Crystal record: GaGeAs (R-3m)

This crystal was built from GaGeSb (R-3m) by replacing Sb by As.

Method
We optimised the atoms and lattice with plane-wave r2SCAN, keeping the symmetry. For comparison we relaxed it with the hybrid HSE06 and PBEsol.

Computing times, on virtual CPUs of a shared AMD EPYC server
Method | k-points | One run
r2SCAN | 11×11×11 | 86 s on 1 CPU
PBEsol | 11×11×11 | 65 s on 1 CPU
r2SCAN+SOC | 11×11×11 | 90 s on 2 CPUs
HSE06 | 9×9×9 | 34 s on 12 CPUs
One run is the wall time to compute the 6-atom cell from scratch, at fixed geometry with those k-points, plus any analysis of its bands, orbitals and charges, which differs between methods.

The hardness isn't simulated, but is estimated as 0.151 times the shear modulus, by Teter's empirical rule. In tests on known covalent crystals, that was typically within 20% of the measured hardness, and at times 50% off. It leaves out the hardening of real samples by alloying, dopants and other defects.

Properties
Property | Method and value
Band gap (eV) | r2SCAN gives 0.42, HSE06 gives 0.70, PBEsol gives 0.05
Formation energy (eV/atom) | r2SCAN gives −0.217, HSE06 gives −0.218, PBEsol gives −0.133
Volume per atom (Å³) | r2SCAN gives 22.97, HSE06 gives 23.16, PBEsol gives 22.89
Bulk modulus (GPa) | PBEsol gives 66
Vickers hardness estimate (GPa) | PBEsol gives 6.4
Shear modulus (GPa) | PBEsol gives 43

In r2SCAN the valence edge is mainly As p and Ge p. The machine-learned potential MACE-MPA-0 disagrees on the Vickers hardness estimate, giving 4.2 GPa.

Stability
At 0 K, r2SCAN finds no imaginary vibration at the zone centre.

Structure
The crystal is trigonal (R-3m). Its primitive cell in POSCAR format:
GaGeAs
1.0
2.002 3.4676 0
-2.002 3.4676 0
0 -2.3117 9.9267
Ga Ge As
2 2 2
Direct
0.0412 0.0412 0.1237
0.9588 0.9588 0.8763
0.1802 0.1802 0.5406
0.8198 0.8198 0.4594
0.2625 0.2625 0.7874
0.7375 0.7375 0.2126